Relaxed structures: PbS

Films of PbS with (110) faces were cut to different thicknesses. Each has the bulk's composition, and bare surfaces. The in-plane lattice was held at the bulk's, and all atoms relaxed.

The (110) surface of PbS (Fm-3m), 14.6 Å film, relaxed in PBEsol:
14
Lattice="5.9028 0 0 0 4.1739 0 0 0 25.5216" pbc="T T F"
Pb 2.214 1.565 6.598
S 5.165 1.565 6.634
S 2.214 3.652 8.427
Pb 5.165 3.652 8.471
Pb 2.214 1.565 10.714
S 5.165 1.565 10.738
S 2.214 3.652 12.761
Pb 5.165 3.652 12.761
Pb 2.214 1.565 14.807
S 5.165 1.565 14.784
S 2.214 3.652 17.094
Pb 5.165 3.652 17.051
Pb 2.214 1.565 18.924
S 5.165 1.565 18.888

The (110) surface of PbS (Fm-3m), 18.8 Å film, relaxed in PBEsol:
18
Lattice="5.9028 0 0 0 4.1739 0 0 0 29.6955" pbc="T T F"
Pb 2.214 1.565 6.582
S 5.165 1.565 6.624
S 2.214 3.652 8.395
Pb 5.165 3.652 8.45
Pb 2.214 1.565 10.725
S 5.165 1.565 10.765
S 2.214 3.652 12.712
Pb 5.165 3.652 12.734
Pb 2.214 1.565 14.848
S 5.165 1.565 14.848
S 2.214 3.652 16.983
Pb 5.165 3.652 16.961
S 5.165 1.565 18.93
Pb 2.214 1.565 18.97
Pb 5.165 3.652 21.246
S 2.214 3.652 21.301
Pb 2.214 1.565 23.113
S 5.165 1.565 23.071
